Relaxed structures: LaIn3

One point defect at a time was put into LaIn3: In vacancy; La-on-In antisite. The perfect cell has 32 atoms. Its lattice was held, and the atoms relaxed.

A neutral In vacancy in LaIn3 (Pm-3m), 32-atom cell, relaxed in r2SCAN (VASP):
{"group": "P4/mmm", "cell": {"a": 9.548, "c": 9.548}, "sites": [["In", "1b", 0, 0, 0.5], ["In", "1c", 0.5, 0.5, 0], ["In", "1d", 0.5, 0.5, 0.5], ["In", "2e", 0, 0.5, 0.5], ["In", "2f", 0, 0.5, 0], ["In", "8s", 0, 0.2459, 0.2495], ["In", "8t", 0.2489, 0.5, 0.2499], ["La", "4j", 0.25, 0.25, 0], ["La", "4k", 0.2493, 0.2493, 0.5]]}

A neutral In vacancy in LaIn3 (Pm-3m), 32-atom cell, relaxed in PBE (VASP):
{"group": "P4/mmm", "cell": {"a": 9.599, "c": 9.599}, "sites": [["In", "1b", 0, 0, 0.5], ["In", "1c", 0.5, 0.5, 0], ["In", "1d", 0.5, 0.5, 0.5], ["In", "2e", 0, 0.5, 0.5], ["In", "2f", 0, 0.5, 0], ["In", "8s", 0, 0.2463, 0.2494], ["In", "8t", 0.2491, 0.5, 0.2499], ["La", "4j", 0.2498, 0.2498, 0], ["La", "4k", 0.2491, 0.2491, 0.5]]}

A neutral La-on-In antisite in LaIn3 (Pm-3m), 32-atom cell, relaxed in r2SCAN (VASP):
{"group": "P4/mmm", "cell": {"a": 9.548, "c": 9.548}, "sites": [["In", "1b", 0, 0, 0.5], ["In", "1c", 0.5, 0.5, 0], ["In", "1d", 0.5, 0.5, 0.5], ["In", "2e", 0, 0.5, 0.5], ["In", "2f", 0, 0.5, 0], ["In", "8s", 0, 0.2556, 0.25], ["In", "8t", 0.2469, 0.5, 0.2537], ["La", "1a", 0, 0, 0], ["La", "4j", 0.2581, 0.2581, 0], ["La", "4k", 0.2496, 0.2496, 0.5]]}

A neutral La-on-In antisite in LaIn3 (Pm-3m), 32-atom cell, relaxed in PBE (VASP):
{"group": "P4/mmm", "cell": {"a": 9.599, "c": 9.599}, "sites": [["In", "1b", 0, 0, 0.5], ["In", "1c", 0.5, 0.5, 0], ["In", "1d", 0.5, 0.5, 0.5], ["In", "2e", 0, 0.5, 0.5], ["In", "2f", 0, 0.5, 0], ["In", "8s", 0, 0.2545, 0.2497], ["In", "8t", 0.248, 0.5, 0.2536], ["La", "1a", 0, 0, 0], ["La", "4j", 0.2578, 0.2578, 0], ["La", "4k", 0.2495, 0.2495, 0.5]]}
